Orthorhombic K2Tl2SeS3 from first principles

K2Tl2SeS3 was derived from KTlSe2 (I4/mcm) by replacing 75% of the Se by S in an ordered pattern.

How was it computed?
We optimised the atoms and lattice with plane-wave r2SCAN, keeping the symmetry. We then ran the hybrid HSE06 on the result. For comparison we relaxed it with PBEsol.

Computing times, on virtual CPUs of a shared AMD EPYC server
Method | k-points | One run
r2SCAN | 5×5×5 | 80 s on 1 CPU
PBEsol | 5×5×5 | 43 s on 1 CPU
HSE06 | 3×3×3 | 69 s on 1 CPU
DD-r2SCANH | 3×3×3 | 1.8 min on 1 CPU
One run is the wall time to compute the 8-atom cell from scratch, at fixed geometry with those k-points, plus any analysis of its bands, orbitals and charges, which differs between methods. One run of DD-r2SCANH leaves out the run for its permittivity.

Spin-orbit coupling is left out of the properties listed below, though the crystal holds Tl. The formation energy's elemental references include the S8 molecule.

Where are the atoms?
The crystal is orthorhombic (Fmm2). Its primitive cell in POSCAR format:
K2Tl2SeS3
1.0
-3.97 3.97 3.4873
3.97 -3.97 3.4873
3.938 3.938 -3.4873
K S Se Tl
2 3 1 2
Direct
0.2493 0.2493 0.9985
0.7493 0.7493 0.9985
0.672 0.172 0.8439
0.1721 0.331 0.5031
0.831 0.6721 0.5031
0.3212 0.8212 0.1424
0.755 0.255 0.5053
0.2503 0.7503 0.5053

What does the calculation predict?
Property | r2SCAN | HSE06 | PBEsol
Band gap (eV) | 1.68 | 2.20 | 1.31
Formation energy (eV/atom) | −0.796 | n/a | −0.642
Volume per atom (Å³) | 27.26 | n/a | 26.29
Mean static permittivity | 11.0 | n/a | 12.1
Bulk modulus (GPa) | n/a | n/a | 23
Harmonic-mean electron mass (m_e) | n/a | n/a | 0.273

In r2SCAN the gap is nearly direct; the valence edge is mainly S p and Se p.

What is known of its stability?
At 0 K, r2SCAN finds no imaginary vibration at the zone centre. Its r2SCAN energy of mixing from KTlSe2 and KTlS2 in the I4/mcm structure is +4 meV/atom.